RbHg2InTe4 (I222)

The starting structure is a calculated one from the Alexandria database (agm004788778).

We optimised the atoms and lattice with plane-wave r2SCAN in VASP, keeping the symmetry. We then ran G0W0@PBEsol (VASP) on the result. For comparison we relaxed it with PBEsol (GPAW).

Computing times, on virtual CPUs of a shared Intel Xeon server
Method | k-points | One run
r2SCAN (VASP) | 4×4×4 | not given
r2SCAN (GPAW) | 4×4×4 | 3.6 min on 6 CPUs
PBEsol (GPAW) | 4×4×4 | 1.9 min on 2 CPUs
MGGAC (VASP) | 4×4×4 | not given
rSCAN (GPAW) | 4×4×4 | 5.1 min on 2 CPUs
DSH (VASP) | 3×3×3 | not given
HSE06 (VASP) | 2×2×2 | not given
G0W0@PBEsol (VASP) | 2×2×2 | not given
evGW@r2SCAN (VASP) | 2×2×2 | not given
One run is the wall time to compute the 8-atom cell from scratch, at fixed geometry with those k-points, plus any analysis of its bands, orbitals and charges, which differs between methods. One run of DSH (VASP) leaves out the run for its permittivity. Semilocal runs correct the energies, forces and stresses of HSE06 (VASP) for a coarse k-mesh, and a single run's time leaves them out.

The G0W0@PBEsol gap is rough, as its basis and k-mesh aren't fully converged. Spin-orbit coupling is left out of the properties listed below, though the crystal holds Hg and Te.

data_RbHg2InTe4
_symmetry_space_group_name_H-M 'I222'
_symmetry_Int_Tables_number 23
_cell_length_a 7.415
_cell_length_b 9.006
_cell_length_c 9.528
_cell_angle_alpha 90
_cell_angle_beta 90
_cell_angle_gamma 90
loop_
_atom_site_label
_atom_site_fract_x
_atom_site_fract_y
_atom_site_fract_z
Rb1 0 0 0
In1 0 0 0.5
Te1 0.2182 0.1839 0.3312
Hg1 0 0.5 0.172

Property | r2SCAN | G0W0@PBEsol | PBEsol
Band gap (eV) | 1.60 | 2.12 | 1.16
Formation energy (eV/atom) | −0.537 | n/a | −0.381
Volume per atom (Å³) | 39.77 | n/a | 36.95
Bulk modulus (GPa) | 14 | n/a | 15
Harmonic-mean electron mass (m_e) | 0.264 | n/a | 0.233

In r2SCAN the gap is indirect; the valence edge is mainly Te p. evGW@r2SCAN tends to overestimate gaps. The self-consistent evGW@r2SCAN in the program VASP gives a band gap of 2.65 eV. The machine-learned potential PET-OMAD-S+D3(BJ) disagrees on the volume per atom, giving 33.60 Å³.

At 0 K, PBEsol finds no imaginary vibration at the zone centre, though the machine-learned potential PET-OMAD-S+D3(BJ) finds a vibration that is very soft or unstable.